Relaxed structures: Na2CdSnCl6

In Na2CdSnCl6, every Cd atom was replaced by Cu, Zn, Hg or Pb. Each began in the structure of Na2CdSnCl6, and the atoms and the lattice relaxed within its symmetry.

Na2CdSnCl6 (R3), relaxed in vdW-DF2 (VASP):
{"group": "R3", "cell": {"a": 7.071, "c": 19.16}, "sites": [["Cd", "3a", 0, 0, 0.6985], ["Cl", "9b", 0.0114, 0.7069, 0.602], ["Cl", "9b", 0.0185, 0.343, 0.7641], ["Na", "3a", 0, 0, 0.0027], ["Na", "3a", 0, 0, 0.4981], ["Sn", "3a", 0, 0, 0.202]]}

Na2CdSnCl6 (R3), relaxed in r2SCAN+SOC (our DFT code):
{"group": "R3", "cell": {"a": 6.955, "c": 18.792}, "sites": [["Cd", "3a", 0, 0, 0.6963], ["Cl", "9b", 0.0268, 0.3385, 0.765], ["Cl", "9b", 0.0376, 0.6682, 0.2701], ["Na", "3a", 0, 0, 0.0015], ["Na", "3a", 0, 0, 0.4969], ["Sn", "3a", 0, 0, 0.1994]]}

Na2CuSnCl6 (R3), unstable to distortion according to a learned potential, relaxed in vdW-DF2 (VASP):
{"group": "R3", "cell": {"a": 6.897, "c": 18.644}, "sites": [["Cl", "9b", 0.0052, 0.3698, 0.4323], ["Cl", "9b", 0.0492, 0.6892, 0.2732], ["Cu", "3a", 0, 0, 0.696], ["Na", "3a", 0, 0, 0.4942], ["Na", "3a", 0, 0, 0.997], ["Sn", "3a", 0, 0, 0.1955]]}

Na2CuSnCl6 (R3), unstable to distortion according to a learned potential, relaxed in r2SCAN+SOC (our DFT code):
{"group": "R3", "cell": {"a": 6.77, "c": 18.038}, "sites": [["Cl", "9b", 0.0215, 0.6239, 0.0583], ["Cl", "9b", 0.0545, 0.3405, 0.8992], ["Cu", "3a", 0, 0, 0.3063], ["Na", "3a", 0, 0, 0.007], ["Na", "3a", 0, 0, 0.5084], ["Sn", "3a", 0, 0, 0.8062]]}

Na2CuSnCl6 (R3), unstable to distortion according to a learned potential, relaxed in HSE06 (our DFT code):
{"group": "R3", "cell": {"a": 6.815, "c": 18.09}, "sites": [["Cl", "9b", 0.0004, 0.3865, 0.5646], ["Cl", "9b", 0.0154, 0.6175, 0.0597], ["Cu", "3a", 0, 0, 0.304], ["Na", "3a", 0, 0, 0.0092], ["Na", "3a", 0, 0, 0.5082], ["Sn", "3a", 0, 0, 0.8065]]}

Na2ZnSnCl6 (R3), unstable to distortion according to a learned potential, relaxed in r2SCAN+SOC (our DFT code):
{"group": "R3", "cell": {"a": 6.82, "c": 18.567}, "sites": [["Cl", "9b", 0.0172, 0.3718, 0.4274], ["Cl", "9b", 0.0497, 0.6805, 0.2728], ["Na", "3a", 0, 0, 0.0022], ["Na", "3a", 0, 0, 0.4941], ["Sn", "3a", 0, 0, 0.2024], ["Zn", "3a", 0, 0, 0.7001]]}

Na2ZnSnCl6 (R3), unstable to distortion according to a learned potential, relaxed in HSE06 (our DFT code):
{"group": "R3", "cell": {"a": 6.873, "c": 18.843}, "sites": [["Cl", "9b", 0.0157, 0.3706, 0.4259], ["Cl", "9b", 0.0512, 0.6862, 0.2722], ["Na", "3a", 0, 0, 0.0004], ["Na", "3a", 0, 0, 0.4947], ["Sn", "3a", 0, 0, 0.2044], ["Zn", "3a", 0, 0, 0.7057]]}

Na2HgSnCl6 (R3), unstable to distortion according to a learned potential, relaxed in vdW-DF2 (VASP):
{"group": "R3", "cell": {"a": 7.117, "c": 19.255}, "sites": [["Cl", "9b", 0.0029, 0.3164, 0.0968], ["Cl", "9b", 0.0108, 0.7028, 0.6004], ["Hg", "3a", 0, 0, 0.7031], ["Na", "3a", 0, 0, 0.0011], ["Na", "3a", 0, 0, 0.5012], ["Sn", "3a", 0, 0, 0.2025]]}

Na2HgSnCl6 (R3), unstable to distortion according to a learned potential, relaxed in r2SCAN+SOC (our DFT code):
{"group": "R3", "cell": {"a": 6.979, "c": 18.916}, "sites": [["Cl", "9b", 0.0052, 0.703, 0.3976], ["Cl", "9b", 0.0111, 0.3586, 0.5691], ["Hg", "3a", 0, 0, 0.3], ["Na", "3a", 0, 0, 0.5008], ["Na", "3a", 0, 0, 0.9996], ["Sn", "3a", 0, 0, 0.8001]]}

Na2HgSnCl6 (R3), unstable to distortion according to a learned potential, relaxed in HSE06 (our DFT code):
{"group": "R3", "cell": {"a": 7.029, "c": 19.002}, "sites": [["Cl", "9b", 0.0287, 0.3437, 0.7643], ["Cl", "9b", 0.0405, 0.6767, 0.2695], ["Hg", "3a", 0, 0, 0.7009], ["Na", "3a", 0, 0, 0.498], ["Na", "3a", 0, 0, 0.9987], ["Sn", "3a", 0, 0, 0.2003]]}

Na2PbSnCl6 (R3), relaxed in vdW-DF2 (VASP):
{"group": "R3", "cell": {"a": 7.307, "c": 19.172}, "sites": [["Cl", "9b", 0.0459, 0.6922, 0.068], ["Cl", "9b", 0.0518, 0.3568, 0.5666], ["Na", "3a", 0, 0, 0.001], ["Na", "3a", 0, 0, 0.4992], ["Pb", "3a", 0, 0, 0.2974], ["Sn", "3a", 0, 0, 0.7993]]}

Na2PbSnCl6 (R3), relaxed in r2SCAN+SOC (our DFT code):
{"group": "R3", "cell": {"a": 7.311, "c": 18.709}, "sites": [["Cl", "9b", 0.0272, 0.2951, 0.1034], ["Cl", "9b", 0.0305, 0.635, 0.2675], ["Na", "3a", 0, 0, 0.4992], ["Na", "3a", 0, 0, 0.9968], ["Pb", "3a", 0, 0, 0.6965], ["Sn", "3a", 0, 0, 0.1944]]}

Na2ZnSnCl6 (R3), held on the lattice of Na2CdSnCl6, relaxed in r2SCAN (our DFT code):
{"group": "R3", "cell": {"a": 6.956, "c": 18.796}, "sites": [["Cl", "9b", 0.0217, 0.7187, 0.3948], ["Cl", "9b", 0.0393, 0.3517, 0.9081], ["Na", "3a", 0, 0, 0.5052], ["Na", "3a", 0, 0, 0.9996], ["Sn", "3a", 0, 0, 0.7944], ["Zn", "3a", 0, 0, 0.2925]]}

Na2ZnSnCl6 (R3), held on the lattice of Na2CdSnCl6, relaxed in PBEsol (our DFT code):
{"group": "R3", "cell": {"a": 6.944, "c": 18.603}, "sites": [["Cl", "9b", 0.0156, 0.3848, 0.4285], ["Cl", "9b", 0.0624, 0.6944, 0.274], ["Na", "3a", 0, 0, 0.4919], ["Na", "3a", 0, 0, 0.9978], ["Sn", "3a", 0, 0, 0.2016], ["Zn", "3a", 0, 0, 0.7005]]}

Na2ZnSnCl6 (R3), held on the lattice of Na2CdSnCl6, relaxed in vdW-DF2 (VASP) (doubtful: this method may have relaxed the cell to another structure than the given one):
{"group": "R3", "cell": {"a": 7.071, "c": 19.159}, "sites": [["Cl", "9b", 0.0003, 0.6857, 0.5963], ["Cl", "9b", 0.0166, 0.3419, 0.4204], ["Na", "3a", 0, 0, 0.5081], ["Na", "3a", 0, 0, 0.9958], ["Sn", "3a", 0, 0, 0.2018], ["Zn", "3a", 0, 0, 0.7439]]}

Na2ZnSnCl6 (R3), held on the lattice of Na2CdSnCl6, relaxed in r2SCAN+SOC (our DFT code):
{"group": "R3", "cell": {"a": 6.955, "c": 18.792}, "sites": [["Cl", "9b", 0.0218, 0.7184, 0.3949], ["Cl", "9b", 0.0389, 0.3517, 0.9083], ["Na", "3a", 0, 0, 0.5051], ["Na", "3a", 0, 0, 0.9996], ["Sn", "3a", 0, 0, 0.7943], ["Zn", "3a", 0, 0, 0.292]]}
